Relaxed structures: Pb4SSeTe2

In Pb4SSeTe2, a fraction x of the Pb atoms was replaced by Cd. Every composition used one cell of 16 atoms with 8 of these sites, and the atoms and the lattice relaxed.

CdPb3SSeTe2 (Fmmm), relaxed in PBEsol (VASP):
{"group": "Fmmm", "cell": {"a": 8.992, "b": 11.821, "c": 18.119}, "sites": [["Cd", "8i", 0, 0, 0.1734], ["Pb", "8e", 0.25, 0.25, 0], ["Pb", "8f", 0.25, 0.25, 0.25], ["Pb", "8i", 0, 0, 0.3847], ["S", "8d", 0.25, 0, 0.25], ["Se", "8g", 0.2228, 0, 0.5], ["Te", "16m", 0, 0.2255, 0.1246]]}

Cd5Pb3S2Se2Te4 (Fmmm), unstable to distortion according to a learned potential, relaxed in PBEsol (VASP):
{"group": "Fmmm", "cell": {"a": 8.548, "b": 11.606, "c": 17.152}, "sites": [["Cd", "4b", 0, 0, 0.5], ["Cd", "16j", 0.25, 0.25, 0.13], ["Pb", "4a", 0, 0, 0], ["Pb", "8i", 0, 0, 0.2443], ["S", "8c", 0, 0.25, 0.25], ["Se", "8h", 0, 0.243, 0.5], ["Te", "16n", 0.2357, 0, 0.3786]]}

Cd3PbSSeTe2 (Fmmm), unstable to distortion according to a learned potential, relaxed in PBEsol (VASP):
{"group": "Fmmm", "cell": {"a": 8.293, "b": 11.845, "c": 16.671}, "sites": [["Cd", "8e", 0.25, 0.25, 0], ["Cd", "8f", 0.25, 0.25, 0.25], ["Cd", "8i", 0, 0, 0.1314], ["Pb", "8i", 0, 0, 0.3714], ["S", "8d", 0.25, 0, 0.25], ["Se", "8g", 0.2376, 0, 0], ["Te", "16m", 0, 0.2385, 0.1261]]}

Cd4SSeTe2 (Pmmm), relaxed in r2SCAN (VASP):
{"group": "Pmmm", "cell": {"a": 4.131, "b": 5.846, "c": 8.3}, "sites": [["Cd", "1a", 0, 0, 0], ["Cd", "1c", 0, 0, 0.5], ["Cd", "2t", 0.5, 0.5, 0.2617], ["S", "1g", 0, 0.5, 0.5], ["Se", "1e", 0, 0.5, 0], ["Te", "2s", 0.5, 0, 0.2519]]}

Cd4SSeTe2 (Pmmm), relaxed in PBEsol (VASP):
{"group": "Pmmm", "cell": {"a": 4.076, "b": 5.789, "c": 8.204}, "sites": [["Cd", "1a", 0, 0, 0], ["Cd", "1c", 0, 0, 0.5], ["Cd", "2t", 0.5, 0.5, 0.2623], ["S", "1g", 0, 0.5, 0.5], ["Se", "1e", 0, 0.5, 0], ["Te", "2s", 0.5, 0, 0.2518]]}
